Relaxed structures: InSc3N4

One point defect at a time was put into InSc3N4: N vacancy (site 3 of 4); In-on-Sc antisite (site 2 of 3); In vacancy. The perfect cell has 32 atoms. Its lattice was held, and the atoms relaxed.

InSc3N4 (Pmm2), relaxed in r2SCAN:
{"group": "Pmm2", "cell": {"a": 3.727, "b": 4.552, "c": 6.468}, "sites": [["In", "1c", 0.5, 0, 0.1643], ["N", "1a", 0, 0, 0.3431], ["N", "1b", 0, 0.5, 0.6679], ["N", "1c", 0.5, 0, 0.824], ["N", "1d", 0.5, 0.5, 0.1662], ["Sc", "1a", 0, 0, 0.6673], ["Sc", "1b", 0, 0.5, 0.334], ["Sc", "1d", 0.5, 0.5, 0.8332]]}

A neutral N vacancy (site 3 of 4) in InSc3N4 (Pmm2), 32-atom cell, spin-polarized, relaxed in r2SCAN:
{"group": "Fmm2", "cell": {"a": 9.104, "b": 14.907, "c": 12.937}, "sites": [["In", "8c", 0, 0.1149, 0.3749], ["In", "8c", 0, 0.1287, 0.8892], ["N", "4a", 0, 0, 0.7971], ["N", "8b", 0.25, 0.25, 0.1342], ["N", "8c", 0, 0.1224, 0.0587], ["N", "8c", 0, 0.1244, 0.5532], ["N", "8c", 0, 0.249, 0.2973], ["N", "8d", 0.2485, 0, 0.1398], ["N", "16e", 0.247, 0.1245, 0.8866], ["Sc", "4a", 0, 0, 0.1382], ["Sc", "4a", 0, 0, 0.6318], ["Sc", "8b", 0.25, 0.25, 0.3026], ["Sc", "8c", 0, 0.2493, 0.1352], ["Sc", "8d", 0.2332, 0, 0.8045], ["Sc", "16e", 0.2481, 0.1251, 0.5528]]}

A neutral N vacancy (site 3 of 4) in InSc3N4 (Pmm2), 32-atom cell, spin-polarized, relaxed in PBE:
{"group": "Fmm2", "cell": {"a": 9.155, "b": 14.975, "c": 13.001}, "sites": [["In", "8c", 0, 0.1143, 0.3759], ["In", "8c", 0, 0.1292, 0.8894], ["N", "4a", 0, 0, 0.7962], ["N", "8b", 0.25, 0.25, 0.1342], ["N", "8c", 0, 0.1226, 0.0595], ["N", "8c", 0, 0.1246, 0.5541], ["N", "8c", 0, 0.2484, 0.2967], ["N", "8d", 0.2483, 0, 0.1396], ["N", "16e", 0.2474, 0.1242, 0.8863], ["Sc", "4a", 0, 0, 0.1368], ["Sc", "4a", 0, 0, 0.6315], ["Sc", "8b", 0.25, 0.25, 0.302], ["Sc", "8c", 0, 0.2493, 0.1351], ["Sc", "8d", 0.2316, 0, 0.8042], ["Sc", "16e", 0.2479, 0.1251, 0.5531]]}

A neutral In-on-Sc antisite (site 2 of 3) in InSc3N4 (Pmm2), 32-atom cell, relaxed in r2SCAN:
{"group": "Fmm2", "cell": {"a": 9.104, "b": 14.907, "c": 12.937}, "sites": [["In", "4a", 0, 0, 0.0488], ["In", "16e", 0.2491, 0.1258, 0.6375], ["N", "4a", 0, 0, 0.3853], ["N", "4a", 0, 0, 0.8776], ["N", "8b", 0.25, 0.25, 0.0468], ["N", "8c", 0, 0.1259, 0.6357], ["N", "8c", 0, 0.1268, 0.1364], ["N", "8c", 0, 0.2495, 0.3843], ["N", "8d", 0.2453, 0, 0.5492], ["N", "16e", 0.2498, 0.1249, 0.3075], ["Sc", "4a", 0, 0, 0.5523], ["Sc", "8b", 0.25, 0.25, 0.3851], ["Sc", "8c", 0, 0.1244, 0.3027], ["Sc", "8c", 0, 0.126, 0.8013], ["Sc", "8c", 0, 0.25, 0.5509], ["Sc", "8d", 0.2492, 0, 0.8857]]}

A neutral In-on-Sc antisite (site 2 of 3) in InSc3N4 (Pmm2), 32-atom cell, relaxed in PBE:
{"group": "Fmm2", "cell": {"a": 9.155, "b": 14.975, "c": 13.001}, "sites": [["In", "4a", 0, 0, 0.0484], ["In", "16e", 0.249, 0.1259, 0.6378], ["N", "4a", 0, 0, 0.3852], ["N", "4a", 0, 0, 0.8765], ["N", "8b", 0.25, 0.25, 0.046], ["N", "8c", 0, 0.126, 0.6357], ["N", "8c", 0, 0.1272, 0.1367], ["N", "8c", 0, 0.2494, 0.3842], ["N", "8d", 0.2444, 0, 0.5486], ["N", "16e", 0.2497, 0.1249, 0.3083], ["Sc", "4a", 0, 0, 0.5521], ["Sc", "8b", 0.25, 0.25, 0.385], ["Sc", "8c", 0, 0.1244, 0.303], ["Sc", "8c", 0, 0.1261, 0.8012], ["Sc", "8c", 0, 0.2499, 0.5506], ["Sc", "8d", 0.2491, 0, 0.8855]]}

A neutral In vacancy in InSc3N4 (Pmm2), 32-atom cell, relaxed in r2SCAN:
{"group": "Fmm2", "cell": {"a": 9.104, "b": 14.907, "c": 12.937}, "sites": [["In", "4a", 0, 0, 0.7609], ["In", "8c", 0, 0.2486, 0.7619], ["N", "4a", 0, 0, 0.4475], ["N", "4a", 0, 0, 0.9287], ["N", "8b", 0.25, 0.25, 0.2617], ["N", "8c", 0, 0.125, 0.6754], ["N", "8c", 0, 0.1334, 0.1659], ["N", "8c", 0, 0.2496, 0.9306], ["N", "8d", 0.242, 0, 0.7597], ["N", "16e", 0.25, 0.125, 0.009], ["Sc", "8b", 0.25, 0.25, 0.4275], ["Sc", "8c", 0, 0.1242, 0.0065], ["Sc", "8c", 0, 0.1259, 0.5138], ["Sc", "8d", 0.237, 0, 0.4243], ["Sc", "16e", 0.2366, 0.1229, 0.1776]]}

A neutral In vacancy in InSc3N4 (Pmm2), 32-atom cell, relaxed in PBE:
{"group": "Fmm2", "cell": {"a": 9.155, "b": 14.975, "c": 13.001}, "sites": [["In", "4a", 0, 0, 0.7612], ["In", "8c", 0, 0.2485, 0.7619], ["N", "4a", 0, 0, 0.4478], ["N", "4a", 0, 0, 0.9292], ["N", "8b", 0.25, 0.25, 0.2617], ["N", "8c", 0, 0.1249, 0.6747], ["N", "8c", 0, 0.133, 0.1655], ["N", "8c", 0, 0.2497, 0.9313], ["N", "8d", 0.2445, 0, 0.7598], ["N", "16e", 0.2499, 0.1249, 0.0089], ["Sc", "8b", 0.25, 0.25, 0.4275], ["Sc", "8c", 0, 0.1241, 0.0063], ["Sc", "8c", 0, 0.1259, 0.5139], ["Sc", "8d", 0.2365, 0, 0.4243], ["Sc", "16e", 0.2361, 0.1228, 0.1775]]}
